Cs2BaGe2Te4 (C2/m)

Cs2BaGe2Te4 was built from Cs2BaSn2Te4 (C2/m) by replacing Sn by Ge.

Structure relaxed by HSE06 in the program VASP. Also run on that structure: TPSS (VASP). Relaxed separately: r2SCAN (VASP) and the machine-learned potential MACE-MPA-0+D3(BJ).

Computing times, on virtual CPUs of a shared Intel Xeon server
Method | k-points | One run
HSE06 (VASP) | 4×2×4 | 22 min on 16 CPUs
r2SCAN (VASP) | 6×3×6 | 3.8 min on 8 CPUs
TPSS (VASP) | 6×3×6 | 11 min on 2 CPUs
MACE-MPA-0+D3(BJ) | n/a | under 1 s on 1 CPU
One run is the wall time to compute the 9-atom cell from scratch, at fixed geometry with those k-points, plus any analysis of its bands, orbitals and charges, which differs between methods. Semilocal runs correct the energies, forces and stresses of HSE06 (VASP) for a coarse k-mesh, and a single run's time leaves them out.

Spin-orbit coupling is left out of the properties listed below, though the crystal holds Te. The HSE06 k-mesh is coarse, which can put its gap about 0.05 eV off.

The crystal is monoclinic (C2/m). Its primitive cell in fractional coordinates:
a, b, c = 4.397, 9.668, 9.943 Å; α, β, γ = 116.97°, 102.77°, 90°
Ge 0.2989 0.9584 0.5978
Ge 0.7011 0.0416 0.4022
Te 0.1961 0.2279 0.3923
Te 0.8039 0.7721 0.6077
Te 0.4422 0.2028 0.8844
Te 0.5578 0.7972 0.1156
Cs 0.1205 0.5433 0.2411
Cs 0.8795 0.4567 0.7589
Ba 0 0 0

At 0 K, MACE-MPA-0+D3(BJ) finds it unstable against strain.

Property | Method and value
Band gap (eV) | HSE06 gives 1.00, r2SCAN gives 0.73, TPSS gives 0.61
Formation energy (eV/atom) | HSE06 gives −0.891, r2SCAN gives −0.940, MACE-MPA-0+D3(BJ) gives −0.794
Volume per atom (Å³) | HSE06 gives 40.55, r2SCAN gives 40.54, MACE-MPA-0+D3(BJ) gives 38.57
Harmonic-mean electron mass (m_e) | r2SCAN gives 0.266
Harmonic-mean hole mass (m_e) | r2SCAN gives 0.60